Cubic In4As3P from first principles

This crystal was built from InP (Fm-3m) by replacing 75% of the P by As in an ordered pattern.

How was it computed?
Structure relaxed by r2SCAN in our DFT code. Relaxed separately: the hybrid HSE06 (our DFT code), PBEsol (our DFT code) and the machine-learned potential PET-OMAD-S.

Computing times, on virtual CPUs of a shared AMD EPYC server
Method | k-points | One run
r2SCAN (our DFT code) | 6×6×6 | 26 s on 1 CPU
r2SCAN (VASP) | 6×6×6 | not given
PBEsol (our DFT code) | 6×6×6 | 17 s on 1 CPU
r2SCAN+D4 (our DFT code) | 6×6×6 | 36 s on 1 CPU
HSE06 (our DFT code) | 5×5×5 | 26 s on 4 CPUs
PET-OMAD-S | n/a | under 1 s on 1 CPU
One run is the wall time to compute the 8-atom cell from scratch, at fixed geometry with those k-points, plus any analysis of its bands, orbitals and charges, which differs between methods.

The formation energy's elemental references include orthorhombic P. HSE06 tends to make a metal's bands too wide and its moments too large, so a GGA is often nearer to measurement. The density of states is a broadened average over interpolated bands, and can be 20% or more from the value at the Fermi level itself.

What does the calculation predict?
Formation energy (eV/atom): r2SCAN gives −0.136, HSE06 gives −0.054, PBEsol gives −0.047, PET-OMAD-S gives −0.039
Volume per atom (Å³): r2SCAN gives 22.42, HSE06 gives 22.33, PBEsol gives 22.02, PET-OMAD-S gives 22.08
Bulk modulus (GPa): HSE06 gives 76, PBEsol gives 73, PET-OMAD-S gives 67
Density of states within 0.4 eV of E_F (states/eV per atom): r2SCAN gives 0.49, HSE06 gives 0.39, PBEsol gives 0.50

It has no band gap in r2SCAN. It has none in HSE06 either. The tight-binding model GFN1-xTB has no result, as it failed a test of convergence.

What is known of its stability?
At 0 K, r2SCAN finds no imaginary vibration at the zone centre. Its r2SCAN energy of mixing from InP and InAs in the Fm-3m structure is +9 meV/atom.

Where are the atoms?
The crystal is cubic (Pm-3m). Its primitive cell in POSCAR format:
In4As3P
1.0
0 -5.6392 0
0 0 5.6392
-5.6392 0 0
As P In
3 1 4
Direct
0.5 0.5 0.5
0.5 0 0
0 0.5 0
0 0 0.5
0 0 0
0 0.5 0.5
0.5 0 0.5
0.5 0.5 0